Computed properties of Nb2VAlN2 (Imm2)

This crystal was modelled from Ti2VAlN2 (Imm2; itself made from Ti2N by substitution) by replacing Ti by Nb.

Our DFT code relaxed the cell in r2SCAN, with our DFT code's soft PAW datasets, plane waves to 500 eV, Gaussian smearing of 0.1 eV. A copy was also relaxed with PBEsol (our DFT code).

Computing times, on virtual CPUs of a shared Intel Xeon server
Method | k-points | One run
r2SCAN (our DFT code) | 14×14×14 | 2.9 min on 2 CPUs
PBEsol (our DFT code) | 14×14×14 | 3.4 min on 1 CPU
v2-sregTM (VASP) | 14×14×14 | not given
r2SCAN+SOC (our DFT code) | 14×14×14 | 4.7 min on 4 CPUs
HSE06 (our DFT code) | 11×11×11 | 2.7 min on 8 CPUs
HISS (our DFT code) | 11×11×11 | 3 min on 8 CPUs
PBEsol+DMFT (w2dynamics) | 10×10×10 | not given
One run is the wall time to compute the 6-atom cell from scratch, at fixed geometry with those k-points, plus any analysis of its bands, orbitals and charges, which differs between methods. DMFT's k-points and times are for primitive cells, which can have fewer atoms, and one run covers its bands and all the iterations of its loop.

The plasma energy is the unscreened one, from the bands' slopes on the Fermi surface, which was sampled on a fine grid of its own, and not on the k-mesh. It is not the plasmon's energy, which is shifted by transitions between bands. Among metals that have been measured, Drude fits to optical data mostly come within 10% of such values for simple and noble metals. They are up to about 40% lower for transition metals and their compounds, and lower still for strongly correlated ones. The mean over directions is a root mean square. The product ρλ of resistivity and mean free path follows from the Fermi surface alone, which was sampled on a fine grid of its own, and not on the k-mesh. It assumes one mean free path λ for all electrons, and gives neither ρ nor λ by itself. The smaller it is, the less resistivity a thin film's or wire's surfaces add. As a guide to real films it is rough: among metals that have been measured, fits to resistivity against thickness match it for some, and are larger for most, at times tenfold. The mean over directions is a harmonic one.

The crystal is orthorhombic (Imm2). Its primitive cell in extended XYZ format, in Å:
6
Lattice="-2.1755 2.0495 4.2133 2.1755 -2.0495 4.2133 2.1755 2.0495 -4.2133" pbc="T T T"
N 2.176 0 2.038
N 0 0 0.175
Al 0 0 2.133
Nb 0 2.049 4.156
Nb 0 0 6.443
V 2.176 0 4.014

Method | Formation energy (eV/atom) | Volume per atom (Å³) | Drude plasma energy (mean over directions), in eV | Resistivity times mean free path, ρλ (mean over directions), in 10⁻¹⁶ Ω m²
r2SCAN | −0.737 | 12.52 | 3.47 | 15.1
PBEsol | −0.760 | 12.31 | 3.34 | 15.1

It has no band gap in r2SCAN, and the states at the Fermi level are mainly Nb d and V d. It has none in HSE06 or HISS either. Dynamical mean-field theory (PBEsol+DMFT in w2dynamics; U = 3.1 eV and J = 0.48 eV on Nb d; U = 5.8 eV and J = 0.64 eV on V d; a static U of 6 eV on N p) describes the paramagnet at 600 K. Such results depend on U and J, and some true Mott insulators stay metals. The paramagnet is a Fermi liquid. It has a mass enhancement of 1.3 and no large unscreened d moment.

At 0 K, PBEsol finds no imaginary vibration in a supercell of 750 atoms.